Relaxed structures: Mn3Co3Sn2

Biaxial strain was applied to Mn3Co3Sn2 in the (001) plane. Positive strain is tensile. Indices refer to the conventional cell of the ordered crystal (Amm2). On the hexagonal axes of the simpler crystal in which Mn and Co aren't told apart, (001) is of the type {10-10}. The atoms and the rest of the lattice relaxed, so that the only stress is the imposed one.

Mn3Co3Sn2 (Amm2), -1% biaxial strain in the (001) plane, spin-polarized, relaxed in PBE:
{"group": "Amm2", "cell": {"a": 4.282, "b": 5.479, "c": 9.33}, "sites": [["Co", "2a", 0, 0, 0.1556], ["Co", "4e", 0.5, 0.2401, 0.0746], ["Mn", "2b", 0.5, 0, 0.8526], ["Mn", "4d", 0, 0.2292, 0.9239], ["Sn", "2a", 0, 0, 0.6668], ["Sn", "2b", 0.5, 0, 0.3281]]}

Mn3Co3Sn2 (Amm2), -2% biaxial strain in the (001) plane, spin-polarized, relaxed in PBE:
{"group": "Amm2", "cell": {"a": 4.239, "b": 5.424, "c": 9.417}, "sites": [["Co", "2a", 0, 0, 0.156], ["Co", "4e", 0.5, 0.2409, 0.0735], ["Mn", "2b", 0.5, 0, 0.8523], ["Mn", "4d", 0, 0.2285, 0.9251], ["Sn", "2a", 0, 0, 0.668], ["Sn", "2b", 0.5, 0, 0.3264]]}

Mn3Co3Sn2 (Amm2), -3% biaxial strain in the (001) plane, spin-polarized, relaxed in PBE:
{"group": "Amm2", "cell": {"a": 4.195, "b": 5.369, "c": 9.511}, "sites": [["Co", "2a", 0, 0, 0.1559], ["Co", "4e", 0.5, 0.2424, 0.0723], ["Mn", "2b", 0.5, 0, 0.8526], ["Mn", "4d", 0, 0.2288, 0.9266], ["Sn", "2a", 0, 0, 0.6698], ["Sn", "2b", 0.5, 0, 0.3241]]}

Mn3Co3Sn2 (Amm2), -3% biaxial strain in the (001) plane, other dimensions held, spin-polarized, relaxed in PBE:
{"group": "Amm2", "cell": {"a": 4.195, "b": 5.369, "c": 9.249}, "sites": [["Co", "2a", 0, 0, 0.1581], ["Co", "4e", 0.5, 0.2414, 0.0742], ["Mn", "2b", 0.5, 0, 0.85], ["Mn", "4d", 0, 0.2274, 0.925], ["Sn", "2a", 0, 0, 0.6669], ["Sn", "2b", 0.5, 0, 0.3267]]}
